La3LuS4F4 (Imm2)

La3LuS4F4 was built from LaSF (P63/mmc) by replacing 25% of the La by Lu in an ordered pattern.

How was it computed?
The geometry is from r2SCAN (our DFT code, 500 eV cutoff) under symmetry constraints. Single-point runs followed with the hybrid HSE06 (our DFT code). Values from PBEsol (our DFT code) follow a separate relaxation.

Computing times, on virtual CPUs of a shared AMD EPYC server
Method | k-points | One run
r2SCAN (our DFT code) | 6×6×6 | 2.2 min on 1 CPU
PBEsol (our DFT code) | 6×6×6 | 76 s on 1 CPU
r2SCAN+D4 (our DFT code) | 6×6×6 | 95 s on 1 CPU
r2SCAN-L (VASP) | 6×6×6 | not given
HSE06 (our DFT code) | 4×4×4 | 1.7 min on 2 CPUs
DD-RSH-CAM+SOC (our DFT code) | 4×4×4 | 8.4 min on 8 CPUs
One run is the wall time to compute the 12-atom cell from scratch, at fixed geometry with those k-points, plus any analysis of its bands, orbitals and charges, which differs between methods. One run of DD-RSH-CAM+SOC (our DFT code) leaves out the run for its permittivity.

The formation energy's elemental references include the S8 molecule.

Where are the atoms?
The crystal is orthorhombic, Imm2 (No. 44), with a = 4.107 Å, b = 15.460 Å, c = 7.082 Å. Its sites are F 4d (0, 0.2440, 0.665), 2a (0, 0, 0.316), 2b (0, 1/2, 0.356); S 4d (0, 0.1238, 0.008), 4d (0, 0.3800, 0.988); Lu 2b (1/2, 0, 0.173); La 2a (0, 0, 0.668), 4d (0, 0.2506, 0.332).

What does the calculation predict?
Property | r2SCAN | HSE06 | PBEsol
Band gap (eV) | 2.43 | 3.02 | 1.83
Formation energy (eV/atom) | −3.349 | n/a | −3.037
Volume per atom (Å³) | 18.74 | n/a | 18.11
Mean static permittivity | 24.3 | n/a | 23.2
Bulk modulus (GPa) | n/a | n/a | 97
Harmonic-mean electron mass (m_e) | 0.484 | n/a | 0.434

In r2SCAN the gap is direct in this ordered cell; the valence edge is mainly S p; the conduction edge is mainly La d.

What is known of its stability?
At 0 K, r2SCAN finds no imaginary vibration at the zone centre. Its r2SCAN energy of mixing from LaSF and LuSF in the P63/mmc structure is +23 meV/atom.